Relaxed structures: NbMoS2Se2

The amount of I in NbMoS2Se2 was varied, by putting it in place of one S atom (next to 3 Nb) in cells of 24 and 12 atoms. In each cell the atoms and the lattice relaxed.

I substituting for S (next to 3 Nb) in NbMoS2Se2 (Imm2), 12.5% I, relaxed in r2SCAN+rVV10:
24
Lattice="3.3402 -0.0805 5.7732 3.34 0.0808 -5.773 1.6707 13.0323 -3.0684" pbc="T T T"
Se 5 11.253 -6.977
Nb 5.119 12.95 -5.042
S 5.012 5.152 -4.889
Se 5.008 8.302 -4.845
S 6.68 11.348 -4.084
S 3.34 11.534 -4.093
Se 3.324 1.654 -3.86
Mo 3.339 6.614 -3.91
Nb 6.68 12.89 -2.183
Nb 3.34 12.904 -2.053
Se 3.352 4.917 -2.007
Se 6.67 4.919 -2.009
S 3.339 8.061 -1.966
S 6.683 8.063 -1.967
Se 5.02 11.172 -1.204
S 5.009 1.492 -0.962
I 1.669 1.892 -0.954
Mo 1.671 6.569 -1.022
Mo 5.011 6.578 -1.018
Nb 4.902 12.87 0.731
S 5.011 5.066 0.879
Se 5.014 8.226 0.933
Se 3.354 1.573 1.913
Mo 3.343 6.537 1.862

I substituting for S (next to 3 Nb) in NbMoS2Se2 (Imm2), 12.5% I, relaxed in rVV10:
24
Lattice="3.3825 -0.0984 5.8464 3.3825 0.0989 -5.8463 1.6923 13.0665 -3.1474" pbc="T T T"
Se 5.064 11.267 -7.11
Nb 5.182 12.993 -5.15
S 5.076 5.158 -4.976
Se 5.071 8.36 -4.922
S 6.765 11.371 -4.178
S 3.383 11.562 -4.187
Mo 3.382 6.634 -3.982
Se 3.368 1.704 -3.904
Nb 6.765 12.924 -2.246
Se 3.397 4.898 -2.06
Se 6.754 4.901 -2.062
Nb 3.383 12.936 -2.114
S 3.382 8.093 -2.008
S 6.769 8.094 -2.008
Se 5.084 11.168 -1.264
Mo 1.693 6.58 -1.056
Mo 5.075 6.59 -1.051
S 5.073 1.516 -0.968
I 1.69 1.928 -0.958
Nb 4.966 12.895 0.696
S 5.075 5.051 0.864
Se 5.079 8.266 0.929
Se 3.395 1.605 1.942
Mo 3.386 6.54 1.864

I substituting for S (next to 3 Nb) in NbMoS2Se2 (Imm2), 25% I, relaxed in r2SCAN+rVV10:
12
Lattice="3.3651 0 0 0 -0.1133 5.7888 1.6826 -13.1452 3.1516" pbc="T T T"
Nb 1.683 -0.21 0.989
Se 3.365 -1.95 1.879
Mo 3.365 -6.492 2.082
Nb 3.365 -0.261 3.788
S 3.365 -7.999 3.983
Se 3.365 -4.852 4.047
S 1.683 -1.727 4.774
Mo 1.683 -6.543 4.971
Se 1.683 -11.654 5.082
Se 1.683 -8.249 6.869
S 1.683 -5.116 6.931
I 3.365 -11.409 7.991

I substituting for S (next to 3 Nb) in NbMoS2Se2 (Imm2), 25% I, relaxed in rVV10:
12
Lattice="3.4107 0 0 0 -0.1514 5.8639 1.7054 -13.2088 3.2779" pbc="T T T"
Nb 1.705 -0.217 0.984
Se 3.411 -1.994 1.876
Mo 3.411 -6.531 2.167
Nb 3.411 -0.286 3.824
S 3.411 -8.067 4.084
Se 3.411 -4.867 4.168
S 1.705 -1.775 4.809
Mo 1.705 -6.598 5.092
Se 1.705 -11.701 5.23
Se 1.705 -8.352 7.003
S 1.705 -5.171 7.089
I 3.411 -11.467 8.179
